Relaxed structures: Hf3AuCu2Zn3

Films of Hf3AuCu2Zn3 with (10-10) faces were cut to different thicknesses. Each has the bulk's composition, and bare surfaces. Indices refer to the conventional cell of the ordered crystal (P-62m). The in-plane lattice was held at the bulk's, and all atoms relaxed.

Hf3AuCu2Zn3 (P-62m), relaxed in r2SCAN:
{"group": "P-62m", "cell": {"a": 6.941, "c": 3.533}, "sites": [["Au", "1a", 0, 0, 0], ["Cu", "2d", "1/3", "2/3", 0.5], ["Hf", "3f", 0, 0.5919, 0], ["Zn", "3g", 0, 0.2768, 0.5]]}

The (10-10) surface of Hf3AuCu2Zn3 (P-62m), 6.0 Å film, relaxed in r2SCAN:
9
Lattice="6.9397 0 0 0 3.5349 0 0 0 17.8753" pbc="T T F"
Hf 2.009 0 6.671
Cu 6.917 1.767 6.976
Zn 4.413 1.767 7.098
Au 3.562 0 8.938
Hf 6.317 0 8.938
Zn 1.612 1.767 8.938
Zn 4.413 1.767 10.777
Cu 6.917 1.767 10.899
Hf 2.009 0 11.204

The (10-10) surface of Hf3AuCu2Zn3 (P-62m), 6.0 Å film, relaxed in PBEsol:
9
Lattice="6.9281 0 0 0 3.4832 0 0 0 17.8753" pbc="T T F"
Hf 1.997 0 6.682
Cu 6.903 1.742 6.961
Zn 4.424 1.742 7.109
Au 3.548 0 8.938
Hf 6.313 0 8.938
Zn 1.596 1.742 8.938
Zn 4.424 1.742 10.766
Cu 6.903 1.742 10.915
Hf 1.997 0 11.193

The (10-10) surface of Hf3AuCu2Zn3 (P-62m), 12.0 Å film, relaxed in r2SCAN:
18
Lattice="6.9397 0 0 0 3.5349 0 0 0 23.8748" pbc="T T F"
Hf 2.067 0 6.653
Cu 0.013 1.767 6.945
Zn 4.435 1.767 7.117
Au 3.491 0 8.945
Hf 6.278 0 8.863
Zn 1.55 1.767 8.995
Zn 4.419 1.767 10.617
Cu 6.921 1.767 10.917
Hf 2.054 0 11.41
Hf 5.524 0 12.465
Cu 3.451 1.767 12.958
Zn 0.949 1.767 13.258
Au 0.022 0 14.93
Zn 5.02 1.767 14.88
Hf 2.808 0 15.011
Zn 0.965 1.767 16.758
Cu 3.483 1.767 16.93
Hf 5.537 0 17.222

The (10-10) surface of Hf3AuCu2Zn3 (P-62m), 12.0 Å film, relaxed in PBEsol:
18
Lattice="6.9281 0 0 0 3.4832 0 0 0 23.8748" pbc="T T F"
Hf 2.036 0 6.66
Cu 0.003 1.742 6.942
Zn 4.428 1.742 7.127
Au 3.485 0 8.949
Hf 6.265 0 8.874
Zn 1.542 1.742 8.999
Zn 4.43 1.742 10.621
Cu 6.919 1.742 10.922
Hf 2.068 0 11.397
Hf 5.532 0 12.478
Cu 3.455 1.742 12.953
Zn 0.966 1.742 13.253
Au 0.021 0 14.926
Zn 5.006 1.742 14.876
Hf 2.801 0 15.001
Zn 0.964 1.742 16.748
Cu 3.467 1.742 16.933
Hf 5.501 0 17.214
